Relaxed structures from a DFT study of interstitial Mo in Y3Al5O12 (Ia-3d)

They can include metastable forms and reference structures, such as a clean host or a free molecule. Learned potentials proposed many of the starting structures, and made any amorphous part.

A periodic cell (Al40MoO96Y24, charge +3, atomic moments summing to 2.8 μB), relaxed in r2SCAN:
161
Lattice="0 0 -12.0104 0 12.0104 0 12.0104 0 0" pbc="T T T"
Al 5.997 0.022 -12.001
Al 9.018 1.514 -11.977
O 0.619 7.807 -11.679
O 5.365 1.803 -11.639
O 6.607 4.225 -11.629
O 7.775 0.406 -11.406
O 4.215 5.626 -11.396
O 10.22 6.386 -11.41
O 1.789 11.661 -11.411
O 11.403 10.354 -11.27
O 2.403 3.353 -10.796
O 8.355 8.606 -10.811
O 3.605 9.378 -10.787
O 9.614 2.669 -10.745
Y 0.044 3.107 -10.669
Al 5.946 3.03 -10.518
Al 0.082 8.905 -10.471
Y 5.998 9.01 -10.5
O 11.643 0.717 -10.268
O 0.345 5.449 -10.271
O 6.355 6.591 -10.206
O 5.683 11.394 -10.22
O 9.226 10.723 -9.709
Al 10.843 11.224 -9.735
O 3.443 1.176 -9.624
O 8.657 4.791 -9.582
O 2.672 7.206 -9.626
O 7.134 2.418 -9.38
O 4.736 3.651 -9.362
O 10.807 8.429 -9.368
O 1.264 9.565 -9.354
Al 3.072 2.907 -9.056
Al 1.464 6.108 -9.088
Y 1.662 11.907 -9.052
Y 7.554 0.002 -8.974
Al 8.817 3.031 -9.035
Y 4.528 6.003 -9.018
Al 7.492 5.997 -8.993
Y 10.474 6.042 -9.014
Al 3.051 8.983 -8.988
Al 8.93 8.968 -9.005
Al 4.583 11.986 -8.996
O 1.261 2.284 -8.64
O 11.106 3.639 -8.587
O 4.793 8.371 -8.631
O 7.198 9.594 -8.62
O 2.262 4.659 -8.4
O 8.628 7.21 -8.406
O 3.438 10.774 -8.392
O 9.285 1.325 -8.348
Mo 11.27 1.501 -8.268
O 11.591 11.374 -8.102
O 5.658 0.619 -7.775
Al 0.728 3.787 -7.838
O 6.361 5.384 -7.79
O 0.36 6.587 -7.804
Y 5.981 2.997 -7.473
Y 0.007 8.973 -7.471
Al 5.994 8.994 -7.49
O 3.556 2.662 -7.225
O 8.389 3.413 -7.231
O 2.402 8.629 -7.217
O 9.614 9.368 -7.245
O 1.738 0.334 -6.611
O 10.249 5.645 -6.611
O 4.192 6.337 -6.648
O 7.791 11.633 -6.599
O 6.6 7.777 -6.37
O 5.392 10.216 -6.368
O 11.351 1.679 -6.283
O 0.702 4.291 -6.222
Al 2.969 1.489 -6.015
Al 9.025 4.515 -6.008
Al 6.016 6.002 -6.001
Al 3.017 7.503 -6.003
Y 8.991 7.507 -5.987
Y 3.031 10.495 -5.981
Al 9.011 10.498 -6.021
Al 5.999 12.002 -6.001
Y 8.941 1.502 -5.937
Al 12.009 6.046 -5.927
Y 3.081 4.514 -5.832
Al 0.028 11.982 -5.814
O 0.575 10.223 -5.653
O 6.602 1.79 -5.622
O 5.403 4.214 -5.613
O 11.409 7.803 -5.625
O 4.2 0.368 -5.424
O 7.8 5.64 -5.401
O 1.803 6.408 -5.353
O 10.234 11.601 -5.387
O 2.397 2.597 -4.773
O 9.602 3.38 -4.788
O 3.613 8.637 -4.787
O 8.403 9.374 -4.797
Y 11.977 3.001 -4.551
Al 6.007 2.997 -4.479
Y 6.013 9.006 -4.496
Al 11.996 9.017 -4.489
O 11.623 5.419 -4.195
O 5.621 6.605 -4.223
O 6.358 11.408 -4.219
O 0.372 0.586 -4.131
O 8.625 1.213 -3.599
O 3.379 4.786 -3.585
O 9.372 7.237 -3.598
O 2.622 10.788 -3.604
O 4.782 2.391 -3.362
O 7.222 3.606 -3.356
O 1.198 8.423 -3.353
O 10.793 9.63 -3.359
Y 4.505 0 -3.006
Al 7.482 0.006 -3.004
Y 10.475 0.007 -2.978
Al 2.993 2.981 -2.994
Al 9.003 3.012 -2.996
Y 1.492 6.003 -2.994
Al 4.508 6.013 -2.987
Y 7.499 6.007 -3.011
Al 10.493 6.02 -2.991
Al 3.007 9.008 -3.003
Al 9.004 9.012 -3.013
Al 1.51 11.984 -2.943
O 10.777 2.384 -2.655
O 1.212 3.619 -2.679
O 7.226 8.408 -2.618
O 4.782 9.611 -2.633
O 2.632 1.199 -2.362
O 9.37 4.798 -2.389
O 3.364 7.223 -2.392
O 8.616 10.799 -2.4
O 6.364 0.613 -1.78
O 5.636 5.402 -1.78
O 11.634 6.642 -1.79
O 0.354 11.363 -1.734
Al 11.998 3.028 -1.579
Y 6.01 3.004 -1.502
Y 0.011 9.011 -1.525
Al 5.99 9 -1.505
O 8.427 2.635 -1.197
O 3.597 3.375 -1.221
O 9.651 8.677 -1.19
O 2.388 9.388 -1.212
O 10.228 0.342 -0.554
O 1.779 5.635 -0.602
O 7.79 6.377 -0.61
O 4.224 11.639 -0.594
O 0.616 1.828 -0.439
O 11.395 4.239 -0.434
O 5.394 7.791 -0.362
O 6.587 10.228 -0.377
Al 0.048 0.097 -0.069
Y 8.835 10.499 -0.078
Y 3.048 1.502 -0.045
Al 3.004 4.507 -0.011
Y 8.984 4.518 -0.028
Al 6.006 6.005 -0.004
Al 11.991 6.031 -0.048
Y 3.044 7.507 -0.042
Al 9.005 7.511 -0.015
Al 3.014 10.507 -0.001

A periodic cell (Al40MoO96Y24, charge +5, atomic moments summing to 0.9 μB), relaxed in r2SCAN:
161
Lattice="0 0 -12.0104 0 12.0104 0 12.0104 0 0" pbc="T T T"
Al 9.013 1.517 -11.968
Al 3.003 4.489 -12.009
O 0.655 7.755 -11.686
O 5.356 1.811 -11.62
O 6.624 4.232 -11.627
O 7.757 0.418 -11.401
O 4.219 5.611 -11.389
O 10.231 6.422 -11.386
O 11.459 10.3 -11.363
O 1.78 11.651 -11.403
O 2.387 3.335 -10.771
O 8.363 8.636 -10.803
O 3.582 9.357 -10.789
O 9.618 2.672 -10.733
Y 0.009 3.11 -10.675
Al 5.976 3.035 -10.516
Al 0.18 8.886 -10.517
Y 5.985 9.012 -10.52
O 0.304 5.401 -10.266
O 6.36 6.621 -10.214
O 5.667 11.407 -10.22
O 11.592 0.554 -10.147
O 9.215 10.785 -9.694
Al 10.905 10.899 -9.709
O 3.408 1.188 -9.593
O 8.66 4.852 -9.59
O 2.647 7.166 -9.599
O 7.186 2.434 -9.374
O 4.761 3.655 -9.353
O 10.842 8.726 -9.383
O 1.271 9.606 -9.347
Al 3.112 2.938 -9.071
Al 1.447 6.038 -9.089
Y 1.714 11.868 -9.076
Y 7.502 0.005 -9.032
Al 8.845 3.145 -9.048
Y 4.555 6.026 -9.035
Al 7.494 6.053 -8.995
Y 10.464 6.071 -9.031
Al 3.067 8.963 -8.986
Al 8.89 9.026 -8.994
Al 4.579 11.999 -8.987
O 1.007 2.122 -8.63
O 10.988 3.518 -8.583
O 4.795 8.36 -8.635
O 7.173 9.627 -8.625
O 9.386 1.37 -8.378
O 2.14 4.529 -8.413
O 8.66 7.259 -8.432
O 3.465 10.762 -8.395
Mo 11.155 1.323 -8.292
O 11.562 11.424 -8.011
O 5.66 0.643 -7.783
Al 0.616 3.672 -7.804
O 6.385 5.392 -7.799
O 0.334 6.602 -7.839
Y 5.993 3.009 -7.468
Al 5.986 8.998 -7.491
Y 0.055 8.899 -7.437
O 3.488 2.639 -7.253
O 8.408 3.369 -7.228
O 2.403 8.62 -7.227
O 9.618 9.394 -7.244
O 4.179 6.313 -6.676
O 1.737 0.291 -6.613
O 10.242 5.632 -6.643
O 7.803 11.669 -6.641
O 11.443 1.642 -6.458
O 6.601 7.776 -6.38
O 5.393 10.221 -6.37
O 0.645 4.261 -6.223
Al 2.953 1.468 -6.018
Al 9.034 4.507 -6.011
Al 6.012 5.998 -6.008
Al 3.013 7.482 -6.012
Y 8.988 7.515 -5.986
Y 3.045 10.476 -5.975
Al 9.007 10.517 -6.026
Al 5.985 11.999 -6.007
Al 11.986 6.018 -5.92
Y 8.839 1.507 -5.819
Y 3.056 4.497 -5.843
Al 0.047 11.919 -5.808
O 6.588 1.791 -5.614
O 5.387 4.206 -5.63
O 11.395 7.773 -5.618
O 0.562 10.179 -5.649
O 4.199 0.367 -5.432
O 7.803 5.625 -5.409
O 1.784 6.385 -5.385
O 10.225 11.661 -5.408
O 2.378 2.582 -4.779
O 9.633 3.358 -4.797
O 3.608 8.615 -4.796
O 8.399 9.392 -4.804
Al 5.982 3.005 -4.474
Y 11.998 2.993 -4.515
Y 6.005 9.003 -4.497
Al 11.981 8.984 -4.476
O 0.36 0.594 -4.16
O 11.613 5.4 -4.191
O 5.614 6.591 -4.235
O 6.362 11.419 -4.228
O 8.608 1.219 -3.58
O 3.365 4.772 -3.593
O 9.365 7.237 -3.609
O 2.61 10.782 -3.624
O 4.767 2.39 -3.359
O 7.219 3.596 -3.365
O 1.191 8.396 -3.353
O 10.784 9.634 -3.365
Al 7.465 0.003 -2.99
Al 2.987 2.973 -2.99
Al 9 3.02 -2.975
Y 1.488 5.995 -2.993
Al 4.499 6 -2.996
Y 7.49 6.008 -3.015
Al 10.483 6.019 -2.994
Al 2.997 8.999 -3.01
Al 8.994 9.012 -3.015
Al 1.502 11.979 -2.963
Y 4.493 12.005 -3.013
Y 10.467 12.009 -2.964
O 10.771 2.369 -2.651
O 1.197 3.593 -2.672
O 7.217 8.411 -2.627
O 4.77 9.614 -2.64
O 2.614 1.193 -2.36
O 9.362 4.795 -2.392
O 3.358 7.212 -2.396
O 8.609 10.805 -2.398
O 6.347 0.619 -1.777
O 5.63 5.396 -1.783
O 11.623 6.632 -1.789
O 0.347 11.37 -1.754
Al 11.987 3.004 -1.565
Y 6 3.007 -1.499
Al 5.98 9.003 -1.512
Y 12.007 8.997 -1.532
O 8.427 2.638 -1.188
O 3.587 3.361 -1.212
O 9.642 8.683 -1.198
O 2.376 9.38 -1.218
O 1.775 5.603 -0.599
O 7.795 6.388 -0.61
O 4.21 11.64 -0.59
O 10.226 0.339 -0.526
O 0.57 1.805 -0.387
O 11.376 4.231 -0.438
O 5.389 7.788 -0.37
O 6.573 10.236 -0.381
Al 0.035 0.047 -0.074
Al 11.99 6.011 -0.06
Y 3.052 7.483 -0.066
Y 8.822 10.511 -0.088
Al 5.979 0.03 0
Y 3.031 1.493 -0.048
Y 8.98 4.537 -0.05
Al 6.009 6.007 -0.013
Al 9.002 7.53 -0.011
Al 3.008 10.495 -0.01

A periodic cell (Al20MoO48Y12, charge +4, atomic moments summing to 1.8 μB), relaxed in r2SCAN:
81
Lattice="6.0052 6.0052 -6.0052 6.0052 6.0052 6.0052 6.0052 -6.0052 -6.0052" pbc="T T T"
O 11.605 0.622 -10.176
Al 9.03 -2.91 -8.961
Al 10.453 0.021 -8.969
O 13.197 2.393 -8.596
O 9.314 1.244 -8.382
Al 11.956 3.03 -7.508
O 8.447 3.627 -7.234
O 7.759 -0.353 -6.666
O 6.609 -4.291 -6.388
O 11.314 1.82 -6.402
O 12.553 4.237 -6.347
Al 8.934 -1.48 -6.01
Al 6.036 -0.016 -6.021
Al 11.851 0.005 -6.003
Y 8.957 1.487 -5.992
Y 14.952 4.526 -5.995
Al 17.815 6.024 -5.887
Al 9.166 4.519 -5.764
O 6.61 1.819 -5.656
O 7.775 5.622 -5.535
O 10.125 -0.346 -5.401
O 13.754 6.381 -5.337
O 8.337 -2.586 -4.765
O 9.615 3.299 -4.703
Y 6.005 -2.998 -4.514
Al 5.994 3.018 -4.488
Y 11.887 3.045 -4.481
O 11.494 5.413 -4.269
O 6.425 -0.588 -4.23
O 12.188 0.715 -4.249
O 8.617 1.227 -3.597
O 15.338 4.807 -3.598
O 9.3 7.226 -3.587
O 7.209 3.652 -3.374
O 4.774 2.411 -3.341
O 13.223 8.494 -3.316
Y 4.661 0.047 -3.079
Al 8.954 -2.936 -3.003
Al 7.529 0.008 -2.979
Y 10.473 0.028 -3.007
Y 7.437 6.021 -2.963
Al 10.448 6.016 -2.989
Y 13.446 6.015 -3.005
Al 8.962 2.968 -2.943
O 4.749 -2.354 -2.678
O 13.213 3.581 -2.673
O 10.744 2.415 -2.568
O 2.566 1.194 -2.546
O 9.301 4.828 -2.359
O 8.618 -1.204 -2.35
O 6.379 0.607 -1.769
O 5.612 5.446 -1.762
O 11.575 6.62 -1.786
Mo 1.977 -0.473 -1.712
Y 6 3.03 -1.48
Al 12.02 2.971 -1.497
Y 11.868 8.939 -1.502
O 9.607 8.699 -1.257
O 8.336 2.626 -1.2
O 3.564 3.358 -1.18
O 4.088 -0.317 -0.722
O 10.131 0.371 -0.557
O 11.427 4.207 -0.367
O 7.813 6.389 -0.25
Y 9.066 4.45 -0.091
Al 9.167 7.521 -0.127
Al 6.033 0.044 0.006
Al 8.932 1.51 0.024
Y 3.092 1.616 0.188
O 5.404 1.798 0.396
O 6.56 4.264 0.366
O 11.317 10.219 0.416
O 10.263 6.375 0.612
O 9.571 2.665 1.206
O 8.414 8.411 1.257
Al 6.003 3.06 1.517
Al 7.889 6.659 1.779
O 8.55 5.011 2.336
O 4.734 3.609 2.606
Al 9.028 2.948 2.946
O 6.154 5.293 4.317

A periodic cell (Al20MoO48Y12, charge +4, atomic moments summing to 1.9 μB), relaxed in r2SCAN:
81
Lattice="6.0052 6.0052 -6.0052 6.0052 6.0052 6.0052 6.0052 -6.0052 -6.0052" pbc="T T T"
O 11.592 0.571 -10.252
Al 9.046 -2.944 -8.987
Al 10.5 -0.01 -9.004
Al 9.073 2.941 -8.967
O 13.247 2.333 -8.711
O 9.415 1.204 -8.345
Al 12.066 2.907 -7.526
O 8.444 3.385 -7.192
O 7.916 -0.396 -6.581
O 12.7 4.138 -6.454
O 6.488 -4.229 -6.401
O 11.461 1.75 -6.326
O 10.184 5.744 -6.213
Al 12.354 5.868 -6.132
Al 9.125 -1.525 -5.982
Y 9.083 1.497 -5.976
Y 15.106 4.363 -6.024
Al 17.948 5.959 -6.005
Al 6.241 -0.066 -5.936
Al 8.941 4.482 -5.933
O 6.659 1.736 -5.604
O 7.713 5.634 -5.422
O 13.943 6.274 -5.421
O 10.32 -0.389 -5.34
O 8.421 -2.683 -4.843
O 14.342 2.751 -4.697
O 9.602 3.41 -4.719
Y 5.976 -3.04 -4.485
Al 6 2.933 -4.494
Y 11.988 3.079 -4.471
Al 10.607 6.412 -4.533
O 11.873 5.319 -4.288
O 6.395 -0.621 -4.201
O 8.675 1.179 -3.611
O 15.405 4.776 -3.587
O 9.405 7.151 -3.57
O 4.785 2.334 -3.368
O 7.216 3.547 -3.353
O 13.294 8.387 -3.348
Al 8.986 -2.967 -3.075
Y 7.415 5.881 -3.12
Y 4.558 -0.047 -3.043
Al 7.55 -0.023 -3.008
Y 10.519 -0.04 -2.994
Al 8.998 2.941 -2.974
Y 13.565 5.963 -2.963
O 4.823 -2.401 -2.585
O 10.8 2.383 -2.65
O 13.252 3.595 -2.538
O 8.672 -1.248 -2.422
O 2.669 1.152 -2.45
O 9.296 4.809 -2.225
O 6.38 0.557 -1.79
O 5.628 5.346 -1.814
O 11.751 6.639 -1.686
Y 6.011 2.933 -1.51
Al 11.948 3.058 -1.496
Mo 9.865 6.572 -1.535
Y 12.139 9.032 -1.48
O 9.598 8.484 -1.306
O 8.42 2.522 -1.198
O 3.683 3.334 -1.208
O 10.257 0.267 -0.678
O 7.808 6.358 -0.736
Y 2.657 1.574 -0.256
O 11.411 4.279 -0.329
Al 5.982 5.936 -0.094
Al 9.111 1.404 -0.011
Y 8.946 4.304 0.078
O 6.618 4.168 0.34
O 11.418 10.153 0.362
O 5.484 1.673 0.56
O 9.999 6.38 0.604
Al 8.361 7.167 0.725
O 9.67 2.541 1.228
Al 6.079 3.022 1.557
O 6.792 6.59 1.621
O 8.703 4.71 2.416
O 4.821 3.575 2.652
Al 7.569 5.876 3.054
O 6.389 5.368 4.196

A periodic cell (Al20MoO48Y12, charge +6), relaxed in r2SCAN:
81
Lattice="6.0052 6.0052 -6.0052 6.0052 6.0052 6.0052 6.0052 -6.0052 -6.0052" pbc="T T T"
O 11.659 0.569 -10.147
Al 9.046 -2.916 -8.981
Al 10.482 -0.054 -8.976
O 13.206 2.393 -8.576
O 9.337 1.16 -8.409
Al 11.942 3.003 -7.496
O 8.362 3.466 -7.411
O 7.77 -0.366 -6.68
O 11.353 1.753 -6.4
O 6.613 -4.313 -6.338
O 12.523 4.212 -6.309
Al 8.946 -1.469 -6.009
Al 6.058 -0.063 -6.013
Al 11.861 -0.061 -5.985
Y 8.979 1.485 -6.001
Y 14.973 4.475 -6.002
Al 17.816 6.033 -5.854
O 6.594 1.768 -5.652
O 7.942 5.548 -5.579
O 10.14 -0.368 -5.38
O 13.76 6.329 -5.328
Al 9.623 4.847 -5.214
O 8.365 -2.579 -4.756
O 9.604 3.228 -4.749
Y 6.022 -3.008 -4.497
Y 11.918 2.903 -4.481
Al 6.016 2.998 -4.499
O 11.185 5.377 -4.405
O 6.448 -0.642 -4.236
O 12.205 0.621 -4.221
O 8.64 1.165 -3.605
O 15.361 4.762 -3.648
O 9.277 7.216 -3.612
O 4.766 2.377 -3.353
O 7.215 3.626 -3.372
O 13.22 8.366 -3.366
Y 4.713 0.034 -3.114
Al 15.056 8.825 -3.143
Al 8.956 -2.961 -2.983
Al 7.553 -0.05 -2.992
Y 10.484 -0.014 -2.986
Al 8.948 2.898 -2.973
Y 13.496 5.977 -2.981
Al 10.418 6.06 -2.93
Y 7.42 6.052 -2.826
O 4.73 -2.416 -2.678
O 13.218 3.541 -2.689
O 10.752 2.37 -2.575
O 2.531 0.978 -2.388
O 9.302 4.804 -2.416
O 8.637 -1.243 -2.318
O 6.39 0.557 -1.786
O 11.607 6.572 -1.8
O 5.595 5.364 -1.738
Mo 2.148 -0.759 -1.575
Al 12.028 2.929 -1.494
Y 6.014 3.011 -1.493
Y 11.867 8.848 -1.506
O 8.339 2.567 -1.224
O 3.541 3.357 -1.206
O 9.604 8.616 -1.221
O 4.006 -0.404 -0.799
O 10.158 0.315 -0.573
O 11.441 4.179 -0.382
O 7.816 6.311 -0.272
Y 9.102 4.385 -0.143
Al 9.147 7.454 -0.07
Al 6.107 0.046 -0.037
Al 8.943 1.454 -0.005
Y 3.048 1.692 0.142
O 5.383 1.748 0.363
O 6.592 4.208 0.386
O 11.382 10.211 0.369
O 10.249 6.291 0.638
O 9.606 2.606 1.157
O 8.411 8.282 1.352
Al 5.998 2.998 1.508
Al 7.891 6.553 1.891
O 8.559 4.888 2.477
O 4.768 3.58 2.647
O 6.384 5.339 4.364

A periodic cell (Al40MoO96Y24, charge +6), relaxed in r2SCAN:
161
Lattice="0 0 -12.0104 0 12.0104 0 12.0104 0 0" pbc="T T T"
Al 8.977 1.515 -11.972
Y 9.01 4.5 -12.002
Al 12.007 5.977 -11.993
Al 8.984 7.47 -12.005
Y 8.986 10.468 -12.001
Al 11.805 0.057 -11.855
Y 3.042 1.709 -11.87
O 5.391 1.763 -11.671
O 0.644 7.816 -11.667
O 11.419 10.241 -11.658
O 6.588 4.213 -11.647
O 2.005 11.562 -11.583
O 7.772 0.348 -11.353
O 4.2 5.67 -11.417
O 10.23 6.37 -11.419
Al 3.697 10.857 -11.25
O 9.64 2.615 -10.775
O 2.373 3.454 -10.772
O 8.392 8.629 -10.805
O 3.634 9.246 -10.78
Al 6.013 3.002 -10.512
Y 11.982 3.058 -10.464
Y 6.08 8.832 -10.511
Al 0.034 9.024 -10.511
O 5.202 11.437 -10.428
O 0.361 5.399 -10.22
O 6.372 6.588 -10.237
O 11.686 0.568 -10.141
O 3.299 1.24 -9.627
O 8.641 4.78 -9.614
O 2.611 7.196 -9.625
O 9.391 10.799 -9.624
O 7.226 2.377 -9.395
O 4.774 3.584 -9.397
O 10.816 8.416 -9.392
O 1.242 9.673 -9.392
Y 7.557 0.021 -8.979
Al 9.017 3.012 -8.999
Al 2.982 3.07 -8.985
Al 1.48 6.001 -8.997
Y 4.501 5.994 -9.012
Al 7.51 5.992 -9.007
Y 10.498 6.016 -9.001
Al 2.973 8.923 -9.01
Al 9.021 9.009 -9.012
Al 10.495 11.991 -8.952
Y 1.445 0.051 -8.853
Al 4.462 0.108 -8.939
O 7.191 9.674 -8.697
O 1.23 2.383 -8.579
O 10.804 3.611 -8.614
O 4.784 8.4 -8.641
O 9.366 1.203 -8.387
O 2.62 4.797 -8.376
O 8.625 7.235 -8.422
O 3.342 10.855 -8.428
O 5.654 0.613 -7.814
O 6.365 5.391 -7.799
O 0.364 6.609 -7.775
O 11.648 11.427 -7.733
Al 12.007 3.014 -7.468
Y 6.064 3.065 -7.514
Al 6.019 9.014 -7.536
Y 11.99 8.983 -7.498
O 2.386 8.624 -7.259
O 3.643 2.662 -7.24
O 8.395 3.367 -7.218
O 9.609 9.381 -7.235
O 10.228 5.624 -6.596
O 4.197 6.354 -6.629
O 7.799 11.637 -6.647
O 11.375 1.788 -6.365
O 6.61 7.795 -6.404
O 5.41 10.234 -6.4
O 1.843 0.367 -6.276
O 0.65 4.193 -6.315
Al 3.191 1.505 -6.085
Al 2.973 7.477 -6.054
Y 3.079 10.433 -6.138
Y 8.988 1.511 -5.994
Y 3.003 4.546 -6.025
Al 8.989 4.511 -6.004
Al 6.005 6.01 -6.013
Al 12.001 6.014 -5.998
Y 9.013 7.495 -6.011
Al 8.987 10.489 -6.013
Al 6.078 11.989 -6.035
Al 11.876 11.985 -5.969
O 6.581 1.778 -5.635
O 5.37 4.217 -5.624
O 11.406 7.804 -5.619
O 0.621 10.246 -5.612
O 4.27 0.32 -5.376
O 7.775 5.638 -5.398
O 1.781 6.375 -5.383
O 10.168 11.623 -5.373
O 3.581 8.65 -4.868
O 9.583 3.38 -4.769
O 8.394 9.366 -4.792
O 2.459 2.301 -4.645
Al 6 3.01 -4.505
Y 11.832 3.079 -4.49
Y 6.061 8.971 -4.543
Al 12.009 9.029 -4.495
O 0.203 0.663 -4.213
O 11.621 5.394 -4.203
O 5.615 6.633 -4.234
O 6.469 11.389 -4.242
Al 1.887 0.633 -4.101
O 8.67 1.212 -3.598
O 3.35 4.779 -3.649
O 9.367 7.227 -3.591
O 2.553 10.962 -3.534
O 7.208 3.59 -3.367
O 1.221 8.406 -3.353
O 4.763 2.386 -3.342
O 10.804 9.645 -3.343
Al 3.057 8.818 -3.157
Y 4.724 0.038 -3.132
Y 10.493 0.022 -2.99
Al 8.984 3.002 -2.969
Al 3.05 3.122 -2.971
Y 1.457 5.983 -3.011
Al 4.508 5.986 -3.033
Y 7.497 6.01 -3.009
Al 10.467 5.984 -3.002
Al 8.979 9.006 -3.017
Al 7.584 11.989 -3.01
O 1.238 3.503 -2.65
O 4.73 9.614 -2.706
O 10.766 2.389 -2.574
O 7.196 8.433 -2.633
O 2.532 1.012 -2.362
O 9.35 4.774 -2.381
O 3.363 7.19 -2.415
O 8.659 10.782 -2.353
O 6.411 0.586 -1.812
O 5.607 5.364 -1.808
O 11.61 6.577 -1.783
Mo 2.169 11.271 -1.574
O 0.405 11.386 -1.631
Al 0.013 2.95 -1.475
Y 6.044 3.053 -1.504
Y 11.803 8.801 -1.501
Al 5.953 9.017 -1.532
O 2.388 9.499 -1.425
O 8.356 2.614 -1.186
O 3.56 3.38 -1.2
O 9.58 8.613 -1.211
O 4.038 11.621 -0.834
O 10.179 0.369 -0.57
O 1.77 5.661 -0.642
O 7.77 6.357 -0.611
O 11.443 4.186 -0.359
O 5.378 7.778 -0.416
O 6.479 10.258 -0.355
O 0.617 1.71 -0.313
Al 6.138 0.072 -0.061
Al 2.974 4.574 0
Al 5.995 5.988 -0.028
Y 3.009 7.498 -0.007

A periodic cell (Al20MoO48Y12, charge +6), relaxed in r2SCAN:
81
Lattice="6.0052 6.0052 -6.0052 6.0052 6.0052 6.0052 6.0052 -6.0052 -6.0052" pbc="T T T"
Al 11.955 -0.052 -11.898
O 11.625 0.574 -10.206
Al 9.222 2.755 -9.107
Al 10.545 -0.079 -8.969
Al 14.802 2.937 -8.949
O 13.15 2.299 -8.661
O 9.369 1.14 -8.354
O 8.168 3.761 -7.6
Al 11.995 2.94 -7.505
O 7.812 -0.465 -6.61
O 12.647 4.188 -6.44
O 11.442 1.736 -6.31
Al 8.934 4.566 -6.102
Al 12.053 5.95 -6.059
Al 9.057 -1.546 -5.981
Y 9.037 1.397 -5.974
Y 14.994 4.478 -5.986
Al 6.056 -0.045 -5.94
O 6.719 1.75 -5.644
O 7.778 5.716 -5.413
O 13.804 6.363 -5.361
O 10.285 -0.4 -5.342
O 9.501 3.343 -4.96
O 8.464 -2.678 -4.751
O 14.399 2.619 -4.745
Y 11.93 3.116 -4.605
Y 6.024 -3.028 -4.531
Al 6.086 2.989 -4.527
O 6.376 -0.682 -4.208
O 11.696 5.346 -4.228
O 8.598 1.187 -3.633
O 15.399 4.734 -3.578
O 9.51 7.3 -3.56
O 4.89 2.374 -3.392
O 7.244 3.644 -3.395
Al 8.95 2.985 -3.088
Al 7.494 -0.058 -3.013
Y 4.555 0.028 -2.982
Y 10.378 0.055 -2.959
Al 3.177 2.979 -3.018
Y 13.561 5.855 -2.978
Y 7.532 5.975 -3.019
Al 10.545 5.973 -3.048
O 10.768 2.356 -2.725
O 4.767 -2.47 -2.628
O 13.164 3.261 -2.633
O 9.437 4.743 -2.478
O 8.662 -1.276 -2.439
O 2.81 1.238 -2.302
Al 13.122 1.325 -2.328
O 6.409 0.586 -1.794
O 5.687 5.331 -1.757
O 11.704 6.505 -1.815
Y 6.056 2.963 -1.56
Al 11.777 3.152 -1.517
Y 11.726 8.652 -1.376
O 8.412 2.626 -1.246
O 3.689 3.373 -1.202
O 9.516 8.601 -1.234
O 4.255 -0.411 -0.609
O 10.231 0.318 -0.621
O 12.555 1.799 -0.596
O 7.792 6.316 -0.579
O 11.359 4.263 -0.32
Y 9.107 4.508 -0.162
Al 8.999 1.466 -0.034
Al 6.024 5.982 -0.049
Y 3.146 1.497 0.053
Al 8.959 7.475 0.06
O 5.412 1.729 0.314
O 11.43 10.151 0.3
O 6.712 4.267 0.648
O 10.284 6.438 0.565
O 9.683 2.579 1.158
Al 5.963 2.855 1.431
O 8.812 4.804 2.146
O 6.578 6.437 2.057
O 7.321 2.579 2.551
O 5.284 3.896 2.746
Mo 7.186 4.68 2.813
O 6.497 5.649 4.258

A periodic cell (Al20MoO48Y12, charge +6), relaxed in r2SCAN:
81
Lattice="6.0052 6.0052 -6.0052 6.0052 6.0052 6.0052 6.0052 -6.0052 -6.0052" pbc="T T T"
O 11.684 0.578 -10.269
Al 10.539 -0.021 -9.078
Al 9.031 -2.978 -8.984
O 13.288 2.473 -8.61
O 9.49 1.222 -8.39
Al 12.105 3.135 -7.499
O 8.474 3.339 -7.208
O 7.888 -0.304 -6.661
O 6.699 -4.141 -6.384
O 12.657 4.323 -6.293
O 11.749 1.916 -6.221
Al 6.054 -5.792 -6.054
Al 9.072 -1.505 -6.065
Y 14.93 4.646 -6.077
Al 6.243 -0.191 -5.973
Y 9.181 1.512 -6.037
Al 8.994 4.528 -6.006
Al 13.405 1.473 -5.562
O 6.425 1.786 -5.577
O 10.29 -0.371 -5.427
O 7.709 5.573 -5.448
O 13.825 6.456 -5.387
O 8.44 -2.582 -4.843
O 9.55 3.397 -4.778
Y 6.041 -3 -4.485
Al 6.179 3.163 -4.436
Y 11.693 3.47 -4.389
O 12.578 0.611 -4.269
O 6.413 -0.62 -4.211
O 11.665 5.639 -4.059
O 8.652 1.24 -3.678
O 15.386 4.781 -3.677
O 4.801 2.359 -3.631
O 9.362 7.288 -3.606
O 13.274 8.328 -3.38
O 7.291 3.679 -3.287
Al 9.019 -2.932 -3.123
Al 3.101 -3.032 -3.035
Al 7.551 0.028 -3.02
Y 10.54 0.056 -3.027
Y 7.531 6.037 -2.996
Y 13.628 6.041 -3.024
Y 4.542 -0.129 -2.854
Al 9.019 3.001 -2.95
Al 10.467 6.151 -2.866
O 13.242 3.616 -2.733
O 4.834 -2.391 -2.586
O 10.81 2.396 -2.625
O 8.703 -1.185 -2.408
O 2.734 1.235 -2.416
O 9.438 4.812 -2.385
O 5.601 5.312 -1.855
O 6.408 0.618 -1.795
Y 12.319 9.286 -1.65
Y 6.043 2.911 -1.51
Al 12.068 3.013 -1.532
O 11.376 6.803 -1.426
O 3.668 3.368 -1.271
O 8.439 2.615 -1.218
O 9.593 8.585 -1.244
O 10.277 0.374 -0.592
O 7.705 6.209 -0.648
O 4.259 -0.395 -0.529
O 11.478 4.244 -0.402
Al 5.932 5.64 -0.127
Al 6.042 0.107 0.016
Y 3.036 1.512 0.003
Al 9.077 1.535 0.013
Y 9.012 4.458 -0.04
Mo 10.396 7.914 0.185
O 5.361 1.783 0.339
O 6.637 4.075 0.347
O 11.153 9.878 0.297
O 10.162 6.27 0.813
O 8.637 8.537 1.076
O 9.7 2.659 1.212
Al 6.016 2.907 1.501
O 8.637 4.734 2.464
O 4.864 3.624 2.654
Al 7.605 6.021 3.047
O 6.401 5.502 4.229
